Relaxed structures: LaCuS2

A uniaxial stress strained LaCuS2 along [010]. Positive strain is tensile. The atoms and the rest of the lattice relaxed, so that the only stress is the imposed one.

LaCuS2 (P21/c), relaxed in PBEsol (GPAW):
{"group": "P2_1/c", "cell": {"a": 6.502, "b": 7.235, "c": 6.833, "beta": 97.93}, "sites": [["Cu", "4e", 0.4291, 0.6629, 0.9493], ["La", "4e", 0.1894, 0.0531, 0.8009], ["S", "4e", 0.0931, 0.7258, 0.0003], ["S", "4e", 0.4098, 0.1132, 0.2239]]}

LaCuS2 (P21/c), relaxed in PBE (SIESTA):
{"group": "P2_1/c", "cell": {"a": 6.667, "b": 7.357, "c": 6.969, "beta": 98.55}, "sites": [["Cu", "4e", 0.4212, 0.6607, 0.9464], ["La", "4e", 0.1909, 0.0535, 0.801], ["S", "4e", 0.0888, 0.7277, 0.0001], ["S", "4e", 0.4127, 0.1156, 0.2226]]}

LaCuS2 (P21/c), -2% uniaxial strain along [010], relaxed in PBEsol (GPAW):
{"group": "P2_1/c", "cell": {"a": 6.568, "b": 7.09, "c": 6.867, "beta": 98.13}, "sites": [["Cu", "4e", 0.4269, 0.6629, 0.9502], ["La", "4e", 0.1903, 0.0559, 0.8018], ["S", "4e", 0.0936, 0.7258, 0.0005], ["S", "4e", 0.413, 0.1113, 0.2228]]}

LaCuS2 (P21/c), -2% uniaxial strain along [010], relaxed in PBE (SIESTA):
{"group": "P2_1/c", "cell": {"a": 6.73, "b": 7.21, "c": 7.003, "beta": 98.73}, "sites": [["Cu", "4e", 0.4189, 0.6599, 0.9468], ["La", "4e", 0.1918, 0.0558, 0.8022], ["S", "4e", 0.0892, 0.7275, 0.0003], ["S", "4e", 0.4155, 0.1143, 0.2215]]}

LaCuS2 (P21/c), -1% uniaxial strain along [010], relaxed in PBEsol (GPAW):
{"group": "P2_1/c", "cell": {"a": 6.534, "b": 7.163, "c": 6.851, "beta": 98.02}, "sites": [["Cu", "4e", 0.4281, 0.6629, 0.9496], ["La", "4e", 0.1898, 0.0544, 0.8013], ["S", "4e", 0.0933, 0.7258, 0.0004], ["S", "4e", 0.4113, 0.1122, 0.2234]]}

LaCuS2 (P21/c), -1% uniaxial strain along [010], relaxed in PBE (SIESTA):
{"group": "P2_1/c", "cell": {"a": 6.699, "b": 7.283, "c": 6.986, "beta": 98.66}, "sites": [["Cu", "4e", 0.4199, 0.6601, 0.9466], ["La", "4e", 0.1913, 0.0546, 0.8017], ["S", "4e", 0.089, 0.7276, 0.0002], ["S", "4e", 0.4142, 0.1151, 0.2221]]}

LaCuS2 (P21/c), +1% uniaxial strain along [010], relaxed in PBEsol (GPAW):
{"group": "P2_1/c", "cell": {"a": 6.472, "b": 7.307, "c": 6.818, "beta": 97.84}, "sites": [["Cu", "4e", 0.4303, 0.6633, 0.9494], ["La", "4e", 0.1889, 0.0519, 0.8003], ["S", "4e", 0.0929, 0.7259, 0.0002], ["S", "4e", 0.4083, 0.114, 0.2241]]}

LaCuS2 (P21/c), +1% uniaxial strain along [010], relaxed in PBE (SIESTA):
{"group": "P2_1/c", "cell": {"a": 6.637, "b": 7.431, "c": 6.955, "beta": 98.46}, "sites": [["Cu", "4e", 0.4224, 0.6615, 0.9466], ["La", "4e", 0.1905, 0.0522, 0.8003], ["S", "4e", 0.0884, 0.7278, 0.9999], ["S", "4e", 0.4114, 0.1162, 0.223]]}

LaCuS2 (P21/c), +2% uniaxial strain along [010], relaxed in PBEsol (GPAW):
{"group": "P2_1/c", "cell": {"a": 6.441, "b": 7.38, "c": 6.803, "beta": 97.74}, "sites": [["Cu", "4e", 0.4316, 0.664, 0.95], ["La", "4e", 0.1884, 0.0507, 0.7998], ["S", "4e", 0.0926, 0.7259, 0.0001], ["S", "4e", 0.4068, 0.1148, 0.2242]]}

LaCuS2 (P21/c), +2% uniaxial strain along [010], relaxed in PBE (SIESTA):
{"group": "P2_1/c", "cell": {"a": 6.607, "b": 7.504, "c": 6.939, "beta": 98.39}, "sites": [["Cu", "4e", 0.4238, 0.6629, 0.9475], ["La", "4e", 0.19, 0.051, 0.7997], ["S", "4e", 0.0882, 0.7279, 0.9998], ["S", "4e", 0.41, 0.1167, 0.2232]]}

LaCuS2 (P21/c), +2% uniaxial strain along [010], other dimensions held, relaxed in PBEsol (GPAW):
{"group": "P2_1/c", "cell": {"a": 6.502, "b": 7.38, "c": 6.833, "beta": 97.93}, "sites": [["Cu", "4e", 0.4296, 0.6637, 0.951], ["La", "4e", 0.1893, 0.0511, 0.8], ["S", "4e", 0.092, 0.7262, 0.9995], ["S", "4e", 0.41, 0.1163, 0.2236]]}

LaCuS2 (P21/c), +2% uniaxial strain along [010], other dimensions held, relaxed in PBE (SIESTA):
{"group": "P2_1/c", "cell": {"a": 6.667, "b": 7.504, "c": 6.969, "beta": 98.55}, "sites": [["Cu", "4e", 0.422, 0.6626, 0.9484], ["La", "4e", 0.1907, 0.0515, 0.8001], ["S", "4e", 0.0875, 0.7281, 0.9992], ["S", "4e", 0.4129, 0.1182, 0.2227]]}
